Relaxed structures: CuRhO2

Films of CuRhO2 with (11-20) faces were cut to different thicknesses. Each has the bulk's composition, and bare surfaces. Indices refer to the conventional cell of the ordered crystal (R-3m). The in-plane lattice was held at the bulk's, and all atoms relaxed.

The (11-20) surface of CuRhO2 (R-3m), 4.6 Å film, relaxed in r2SCAN (VASP):
12
Lattice="5.9624 0.0016 0 -1.602 5.1053 0 0 0 16.0709" pbc="T T F"
Rh 2.981 0.001 6.574
O 3.475 1.939 6.589
O 0.886 3.168 6.589
Cu -0.801 2.553 6.787
Cu 0 0 8.035
O 1.715 0.614 8.035
Rh 2.18 2.553 8.035
O 2.646 4.493 8.035
Cu -0.801 2.553 9.284
Rh 2.981 0.001 9.497
O 3.475 1.939 9.482
O 0.886 3.168 9.482

The (11-20) surface of CuRhO2 (R-3m), 4.6 Å film, relaxed in PBEsol (GPAW):
12
Lattice="5.9569 0.0023 0 -1.5999 5.0987 0 0 0 16.0709" pbc="T T F"
Rh 2.978 0.001 6.573
O 3.469 1.922 6.593
O 0.888 3.178 6.593
Cu -0.8 2.549 6.804
Cu 0 0 8.035
O 1.697 0.627 8.035
Rh 2.179 2.55 8.035
O 2.66 4.474 8.035
Cu -0.8 2.549 9.267
Rh 2.978 0.001 9.498
O 3.469 1.922 9.478
O 0.888 3.178 9.478

The (11-20) surface of CuRhO2 (R-3m), 6.1 Å film, relaxed in r2SCAN (VASP):
16
Lattice="5.9624 0.0016 0 -1.602 5.1053 0 0 0 17.6064" pbc="T T F"
Rh 2.981 0.001 6.572
O 3.475 1.957 6.597
O 0.885 3.15 6.597
Cu -0.801 2.553 6.853
O 1.741 0.582 8.024
Rh 2.18 2.553 7.995
O 2.62 4.525 8.024
Cu 0 0 8.096
Cu -0.801 2.553 9.511
Rh 2.981 0.001 9.612
O 3.421 1.973 9.582
O 0.94 3.134 9.582
Cu 0 0 10.753
O 1.686 0.597 11.009
Rh 2.18 2.553 11.035
O 2.674 4.51 11.009

The (11-20) surface of CuRhO2 (R-3m), 6.1 Å film, relaxed in PBEsol (GPAW):
16
Lattice="5.9569 0.0023 0 -1.5999 5.0987 0 0 0 17.6064" pbc="T T F"
Rh 2.978 0.001 6.562
O 3.469 1.946 6.598
O 0.888 3.155 6.598
Cu -0.8 2.549 6.879
O 1.742 0.587 8.036
Rh 2.179 2.55 7.994
O 2.615 4.514 8.036
Cu 0 0 8.122
Cu -0.8 2.549 9.484
Rh 2.978 0.001 9.612
O 3.415 1.965 9.57
O 0.942 3.136 9.57
Cu 0 0 10.728
O 1.688 0.606 11.008
Rh 2.179 2.55 11.044
O 2.669 4.495 11.008

The (11-20) surface of CuRhO2 (R-3m), 7.7 Å film, relaxed in r2SCAN (VASP):
20
Lattice="5.9624 0.0016 0 -1.602 5.1053 0 0 0 19.1418" pbc="T T F"
Rh 2.981 0.001 6.551
O 3.47 1.951 6.592
O 0.89 3.156 6.592
Cu -0.801 2.553 6.801
O 1.747 0.576 8.038
Rh 2.18 2.553 7.999
O 2.613 4.531 8.038
Cu 0 0 8.054
Rh 2.981 0.001 9.571
O 3.417 1.996 9.571
Cu -0.801 2.553 9.571
O 0.943 3.111 9.571
Cu 0 0 11.087
O 1.747 0.576 11.104
Rh 2.18 2.553 11.143
O 2.613 4.531 11.104
Cu -0.801 2.553 12.341
O 3.47 1.951 12.55
O 0.89 3.156 12.55
Rh 2.981 0.001 12.591

The (11-20) surface of CuRhO2 (R-3m), 7.7 Å film, relaxed in PBEsol (GPAW):
20
Lattice="5.9569 0.0023 0 -1.5999 5.0987 0 0 0 19.1418" pbc="T T F"
Rh 2.978 0.001 6.537
O 3.472 1.931 6.611
O 0.885 3.17 6.611
Cu -0.8 2.549 6.849
Rh 2.179 2.55 7.996
O 1.743 0.58 8.054
O 2.614 4.521 8.054
Cu 0 0 8.163
Rh 2.978 0.001 9.571
O 3.398 1.996 9.571
Cu -0.8 2.549 9.571
O 0.959 3.104 9.571
Cu 0 0 10.979
O 1.743 0.58 11.088
Rh 2.179 2.55 11.146
O 2.614 4.521 11.088
Cu -0.8 2.549 12.292
O 3.472 1.931 12.53
O 0.885 3.17 12.53
Rh 2.978 0.001 12.605

The (11-20) surface of CuRhO2 (R-3m), 9.2 Å film, relaxed in r2SCAN (VASP):
24
Lattice="5.9624 0.0016 0 -1.602 5.1053 0 0 0 20.6773" pbc="T T F"
Rh 2.981 0.001 6.552
O 3.467 1.96 6.58
O 0.893 3.147 6.58
Cu -0.801 2.553 6.805
Cu 0 0 8.006
O 1.747 0.577 8.021
Rh 2.18 2.553 7.987
O 2.613 4.53 8.021
Rh 2.981 0.001 9.58
O 3.416 1.998 9.581
Cu -0.801 2.553 9.584
O 0.944 3.109 9.581
Cu 0 0 11.093
O 1.745 0.556 11.096
Rh 2.18 2.553 11.097
O 2.615 4.551 11.096
Rh 2.981 0.001 12.69
O 3.414 1.977 12.656
Cu -0.801 2.553 12.672
O 0.946 3.13 12.656
Cu 0 0 13.872
O 1.694 0.595 14.097
Rh 2.18 2.553 14.125
O 2.666 4.512 14.097

The (11-20) surface of CuRhO2 (R-3m), 9.2 Å film, relaxed in PBEsol (GPAW):
24
Lattice="5.9569 0.0023 0 -1.5999 5.0987 0 0 0 20.6773" pbc="T T F"
Rh 2.978 0.001 6.543
O 3.465 1.943 6.597
O 0.892 3.158 6.597
Cu -0.8 2.549 6.844
O 1.745 0.583 8.042
Rh 2.179 2.55 7.989
O 2.612 4.518 8.042
Cu 0 0 8.071
Rh 2.978 0.001 9.579
O 3.404 1.994 9.578
Cu -0.8 2.549 9.585
O 0.953 3.107 9.578
Cu 0 0 11.092
O 1.753 0.557 11.099
Rh 2.179 2.55 11.098
O 2.604 4.544 11.099
O 3.412 1.968 12.636
Cu -0.8 2.549 12.606
O 0.945 3.133 12.636
Rh 2.978 0.001 12.688
Cu 0 0 13.833
O 1.692 0.608 14.08
Rh 2.179 2.55 14.135
O 2.665 4.493 14.08
